Relaxed structures: ZrAl3

One point defect at a time was put into ZrAl3: Al vacancy (site 1 of 3); Al vacancy (site 2 of 3). The perfect cell has 40 atoms. Its lattice was held, and the atoms relaxed.

A neutral Al vacancy (site 1 of 3) in ZrAl3 (I4/mmm), 40-atom cell, relaxed in PBEsol:
{"group": "C2/m", "cell": {"a": 12.601, "b": 17.182, "c": 8.91, "beta": 135.0}, "sites": [["Al", "2a", 0, 0, 0], ["Al", "4g", 0, 0.2503, 0], ["Al", "4h", 0, 0.3745, 0.5], ["Al", "4i", 0.0951, 0, 0.3943], ["Al", "4i", 0.0991, 0.5, 0.3901], ["Al", "4i", 0.1969, 0.5, 0.7985], ["Al", "4i", 0.2084, 0, 0.805], ["Al", "8j", 0.0997, 0.2499, 0.3996], ["Al", "8j", 0.1006, 0.1249, 0.9009], ["Al", "8j", 0.1979, 0.3756, 0.2965], ["Al", "8j", 0.2004, 0.2499, 0.8007], ["Zr", "4h", 0, 0.1177, 0.5], ["Zr", "8j", 0.1002, 0.3801, 0.899], ["Zr", "8j", 0.2007, 0.1176, 0.3011]]}

A neutral Al vacancy (site 2 of 3) in ZrAl3 (I4/mmm), 40-atom cell, relaxed in PBEsol:
{"group": "I-4", "cell": {"a": 8.91, "c": 17.182}, "sites": [["Al", "2a", 0, 0, 0], ["Al", "4e", 0, 0, 0.2508], ["Al", "4f", 0, 0.5, 0.624], ["Al", "8g", 0.0974, 0.8049, 0.381], ["Al", "8g", 0.0986, 0.2937, 0.4999], ["Al", "8g", 0.0989, 0.3018, 0.9994], ["Al", "8g", 0.0993, 0.8003, 0.1238], ["Al", "8g", 0.0994, 0.299, 0.7495], ["Al", "8g", 0.1005, 0.3006, 0.2499], ["Zr", "4f", 0, 0.5, 0.1319], ["Zr", "8g", 0.1007, 0.8002, 0.8681], ["Zr", "8g", 0.1021, 0.7969, 0.6333]]}

A neutral Al vacancy (site 2 of 3) in ZrAl3 (I4/mmm), 40-atom cell, relaxed in r2SCAN:
{"group": "I-4", "cell": {"a": 8.944, "c": 17.235}, "sites": [["Al", "2a", 0, 0, 0], ["Al", "4e", 0, 0, 0.2508], ["Al", "4f", 0, 0.5, 0.6239], ["Al", "8g", 0.0978, 0.8044, 0.3813], ["Al", "8g", 0.0992, 0.2963, 0.4999], ["Al", "8g", 0.0993, 0.8003, 0.1237], ["Al", "8g", 0.0994, 0.2991, 0.7495], ["Al", "8g", 0.0996, 0.3016, 0.9994], ["Al", "8g", 0.1005, 0.3004, 0.25], ["Zr", "4f", 0, 0.5, 0.132], ["Zr", "8g", 0.1004, 0.8003, 0.868], ["Zr", "8g", 0.1019, 0.7973, 0.6331]]}
